Crystal record: C8H8BrNSe2 (P21)

This crystal was derived from C8H8BrNO2 (P21) by replacing O by Se.

How was it computed?
The DFT code relaxed the cell in rVV10, with the DFT code's soft PAW datasets, plane waves to 420 eV, Gaussian smearing of 0.1 eV. That geometry also served for the hybrid HSE06+D3(BJ).

Computing times, on virtual CPUs of a shared AMD EPYC server
Method | k-points | One run
rVV10 | 8×4×3 | 2.5 min on 2 CPUs
r2SCAN+D3(BJ) | 8×4×3 | 2.2 min on 2 CPUs
DD-RSH-CAM | 5×2×2 | 4.4 min on 2 CPUs
HSE06+D3(BJ) | 8×4×3 | 2.2 min on 12 CPUs
One run is the wall time to compute the 40-atom cell from scratch, at fixed geometry with those k-points, plus any analysis of its bands, orbitals and charges, which differs between methods. One run of DD-RSH-CAM leaves out the run for its permittivity.

An atom moved by 1.6 Å as the cell relaxed, so its bonds may not be those that it was built with. The formation energy's elemental references include the Br2 molecule and diamond-cubic C.

Where are the atoms?
data_C8H8BrNSe2
_symmetry_space_group_name_H-M 'P21'
_symmetry_Int_Tables_number 4
_cell_length_a 3.988
_cell_length_b 9.775
_cell_length_c 12.992
_cell_angle_alpha 90
_cell_angle_beta 91.83
_cell_angle_gamma 90
loop_
_atom_site_label
_atom_site_fract_x
_atom_site_fract_y
_atom_site_fract_z
H1 0.1878 0.4226 0.4776
H2 0.2592 0.0557 0.4586
H3 0.1323 0.2631 0.5381
H4 0.3994 0.9239 0.3034
H5 0.4155 0.2981 0.1291
H6 0.1732 0.2368 0.8025
H7 0.1528 0.2213 0.9408
H8 0.2264 0.7399 0.1368
C1 0.2553 0.2536 0.3849
C2 0.2871 0.1086 0.3855
C3 0.3695 0.0348 0.2989
C4 0.4197 0.1059 0.2068
C5 0.3702 0.2451 0.2009
C6 0.2793 0.3241 0.2877
C7 0.2025 0.468 0.2711
C8 0.0283 0.1982 0.8665
N1 0.1979 0.3184 0.4753
Se1 0.2888 0.6083 0.3621
Se2 0.9846 0.4981 0.1397
Br1 0.5799 0.0146 0.0864

What does the calculation predict?
Band gap (eV): rVV10 gives 1.25, HSE06+D3(BJ) gives 2.03
Formation energy (eV/atom): rVV10 gives −0.025
Volume per atom (Å³): rVV10 gives 12.66
Harmonic-mean electron mass (m_e): rVV10 gives 2.109, HSE06+D3(BJ) gives 2.234

In rVV10 the gap is indirect; the valence edge is mainly Se p and C p; the conduction edge is mainly C p and Se p. The hybrid DD-RSH-CAM in a DFT program disagrees on the band gap, giving 3.01 eV.